Computed properties of Zr3PO (R-3)

Zr3PO was built from Zr3NO (R-3) by replacing N by P.

Structure relaxed by r2SCAN in the program VASP. Also run on that structure: the hybrid HSE06 (VASP). Relaxed separately: PBEsol (VASP) and the machine-learned potential SevenNet-0.

Computing times, on virtual CPUs of a shared AMD EPYC server
Method | k-points | One run
r2SCAN (VASP) | 7×7×7 | not given
r2SCAN (GPAW) | 7×7×7 | 16 min on 8 CPUs
PBEsol (VASP) | 7×7×7 | not given
revTPSS (VASP) | 7×7×7 | not given
MS0 (VASP) | 7×7×7 | not given
HSE06 (VASP) | 6×6×6 | not given
SevenNet-0 | n/a | under 1 s on 1 CPU
One run is the wall time to compute the 10-atom cell from scratch, at fixed geometry with those k-points, plus any analysis of its bands, orbitals and charges, which differs between methods. HSE06 (VASP) takes its exact exchange from every second k-point along each axis.

The formation energy's elemental references include orthorhombic P. HSE06 tends to make a metal's bands too wide and its moments too large, so a GGA is often nearer to measurement. The density of states is a broadened average over interpolated bands, and can be 20% or more from the value at the Fermi level itself.

data_Zr3PO
_symmetry_space_group_name_H-M 'R-3'
_symmetry_Int_Tables_number 148
_cell_length_a 5.922
_cell_length_b 5.922
_cell_length_c 17.181
_cell_angle_alpha 90
_cell_angle_beta 90
_cell_angle_gamma 120
loop_
_atom_site_label
_atom_site_fract_x
_atom_site_fract_y
_atom_site_fract_z
P1 0 0 0.1616
O1 0 0 0.3385
Zr1 0.3432 0.0002 0.0728

Property | Method and value
Formation energy (eV/atom) | r2SCAN gives −1.658, PBEsol gives −1.602, SevenNet-0 gives −1.506
Volume per atom (Å³) | r2SCAN gives 17.40, PBEsol gives 16.91, SevenNet-0 gives 16.79
Bulk modulus (GPa) | SevenNet-0 gives 190
Density of states at E_F (states/eV per atom) | r2SCAN gives 0.36, HSE06 gives 0.25, PBEsol gives 0.43

It has no band gap in r2SCAN, and the states at the Fermi level are mainly Zr d. It has none in HSE06 either.

At 0 K, SevenNet-0 finds no imaginary vibration in a supercell of 80 atoms.